Relaxed structures: AlPS4

Biaxial strain was applied to AlPS4 in the (001) plane. Positive strain is tensile. Indices refer to the conventional cell of the ordered crystal (I-4). The atoms and the rest of the lattice relaxed, so that the only stress is the imposed one.

AlPS4 (I-4), relaxed in r2SCAN+D4 (VASP):
{"group": "I-4", "cell": {"a": 5.51, "c": 8.718}, "sites": [["Al", "2a", 0, 0, 0], ["P", "2d", 0, 0.5, 0.75], ["S", "8g", 0.2204, 0.2744, 0.6262]]}

AlPS4 (I-4), -1% biaxial strain in the (001) plane, relaxed in r2SCAN (VASP):
{"group": "I-4", "cell": {"a": 5.534, "c": 8.804}, "sites": [["Al", "2a", 0, 0, 0], ["P", "2d", 0, 0.5, 0.75], ["S", "8g", 0.2208, 0.2773, 0.6266]]}

AlPS4 (I-4), -1% biaxial strain in the (001) plane, relaxed in PBEsol (Quantum ESPRESSO):
{"group": "I-4", "cell": {"a": 5.477, "c": 8.703}, "sites": [["Al", "2a", 0, 0, 0], ["P", "2d", 0, 0.5, 0.75], ["S", "8g", 0.219, 0.268, 0.6254]]}

AlPS4 (I-4), -1% biaxial strain in the (001) plane, relaxed in r2SCAN+D4 (VASP):
{"group": "I-4", "cell": {"a": 5.455, "c": 8.82}, "sites": [["Al", "2a", 0, 0, 0], ["P", "2d", 0, 0.5, 0.75], ["S", "8g", 0.2205, 0.2716, 0.6267]]}

AlPS4 (I-4), -2% biaxial strain in the (001) plane, relaxed in r2SCAN (VASP):
{"group": "I-4", "cell": {"a": 5.478, "c": 8.905}, "sites": [["Al", "2a", 0, 0, 0], ["P", "2d", 0, 0.5, 0.75], ["S", "8g", 0.2209, 0.2744, 0.627]]}

AlPS4 (I-4), -2% biaxial strain in the (001) plane, relaxed in PBEsol (Quantum ESPRESSO):
{"group": "I-4", "cell": {"a": 5.421, "c": 8.804}, "sites": [["Al", "2a", 0, 0, 0], ["P", "2d", 0, 0.5, 0.75], ["S", "8g", 0.219, 0.265, 0.6258]]}

AlPS4 (I-4), -2% biaxial strain in the (001) plane, relaxed in r2SCAN+D4 (VASP):
{"group": "I-4", "cell": {"a": 5.4, "c": 8.922}, "sites": [["Al", "2a", 0, 0, 0], ["P", "2d", 0, 0.5, 0.75], ["S", "8g", 0.2206, 0.2688, 0.6271]]}

AlPS4 (I-4), -3% biaxial strain in the (001) plane, relaxed in r2SCAN (VASP):
{"group": "I-4", "cell": {"a": 5.422, "c": 9.005}, "sites": [["Al", "2a", 0, 0, 0], ["P", "2d", 0, 0.5, 0.75], ["S", "8g", 0.221, 0.2715, 0.6274]]}

AlPS4 (I-4), -3% biaxial strain in the (001) plane, relaxed in PBEsol (Quantum ESPRESSO):
{"group": "I-4", "cell": {"a": 5.366, "c": 8.907}, "sites": [["Al", "2a", 0, 0, 0], ["P", "2d", 0, 0.5, 0.75], ["S", "8g", 0.219, 0.2621, 0.6262]]}

AlPS4 (I-4), -3% biaxial strain in the (001) plane, relaxed in r2SCAN+D4 (VASP):
{"group": "I-4", "cell": {"a": 5.345, "c": 9.025}, "sites": [["Al", "2a", 0, 0, 0], ["P", "2d", 0, 0.5, 0.75], ["S", "8g", 0.2207, 0.2661, 0.6274]]}

AlPS4 (I-4), -3% biaxial strain in the (001) plane, other dimensions held, relaxed in r2SCAN (VASP):
{"group": "I-4", "cell": {"a": 5.422, "c": 8.71}, "sites": [["Al", "2a", 0, 0, 0], ["P", "2d", 0, 0.5, 0.75], ["S", "8g", 0.2199, 0.268, 0.6262]]}

AlPS4 (I-4), -3% biaxial strain in the (001) plane, other dimensions held, relaxed in PBEsol (Quantum ESPRESSO):
{"group": "I-4", "cell": {"a": 5.366, "c": 8.604}, "sites": [["Al", "2a", 0, 0, 0], ["P", "2d", 0, 0.5, 0.75], ["S", "8g", 0.2177, 0.2583, 0.6248]]}

AlPS4 (I-4), -3% biaxial strain in the (001) plane, other dimensions held, relaxed in r2SCAN+D4 (VASP):
{"group": "I-4", "cell": {"a": 5.345, "c": 8.719}, "sites": [["Al", "2a", 0, 0, 0], ["P", "2d", 0, 0.5, 0.75], ["S", "8g", 0.2196, 0.2625, 0.6262]]}
